Monoclinic Ag2Cr2SnS6 from first principles

This crystal was derived from Ag2Cr2SnS6 (C2/m) by rearranging the Cr and Sn atoms into a pattern of space group C2.

We optimised the atoms and lattice with plane-wave r2SCAN in VASP, keeping the symmetry. We then ran the hybrid HSE06 (VASP) on the result. For comparison we relaxed it with PBEsol (VASP).

Computing times, on virtual CPUs of a shared Intel Xeon server
Method | k-points | One run
r2SCAN (VASP) | 6×6×2 | not given
PBEsol (VASP) | 6×6×2 | not given
HSE06 (VASP) | 4×4×1 | not given
PBEsol+DMFT (w2dynamics) | 6×6×2 | 36 min on 16 CPUs
One run is the wall time to compute the 22-atom cell from scratch, at fixed geometry with those k-points, plus any analysis of its bands, orbitals and charges, which differs between methods. DMFT's k-points and times are for primitive cells, which can have fewer atoms, and one run covers its bands and all the iterations of its loop.

The formation energy's elemental references include the S8 molecule. The spins were started parallel, and another order may lie lower.

data_Ag2Cr2SnS6
_symmetry_space_group_name_H-M 'C2'
_symmetry_Int_Tables_number 5
_cell_length_a 6.206
_cell_length_b 10.786
_cell_length_c 14.745
_cell_angle_alpha 90
_cell_angle_beta 97
_cell_angle_gamma 90
loop_
_atom_site_label
_atom_site_fract_x
_atom_site_fract_y
_atom_site_fract_z
S1 0.1812 0.7521 0.0919
S2 0.2041 0.2566 0.5938
S3 0.2013 0.0758 0.0898
S4 0.3262 0.0798 0.4102
S5 0.2015 0.4284 0.0905
S6 0.3022 0.408 0.4114
Cr1 0 0.9126 0
Cr2 0 0.4086 0.5
Cr3 0 0.5915 0
Sn1 0 0.0921 0.5
Ag1 0.2654 0.0795 0.2499
Ag2 0.2491 0.417 0.2509
Sn2 0 0.2527 0
Cr4 0 0.748 0.5

Band gap (eV): r2SCAN gives 1.27, HSE06 gives 1.93, PBEsol gives 0.40
Formation energy (eV/atom): r2SCAN gives −0.654, PBEsol gives −0.445
Spin moment per atom (μB): r2SCAN gives 0.55, HSE06 gives 0.55, PBEsol gives 0.55
Volume per atom (Å³): r2SCAN gives 22.27, PBEsol gives 21.55

In r2SCAN the valence edge is mainly S p; the conduction edge is mainly Cr d, Sn s and S p. Dynamical mean-field theory (PBEsol+DMFT in w2dynamics; U = 4.5 eV and J = 0.7 eV on Cr d; a static U of 3 eV on S p) describes the paramagnet at 600 K. Such results depend on U and J, and a gap is typically 0.6 eV off. The paramagnet is an insulator, whose states are 41% Cr d just below the gap and 54% just above. It has a gap of about 1.5 eV and unscreened d moments of up to 3.1 μB.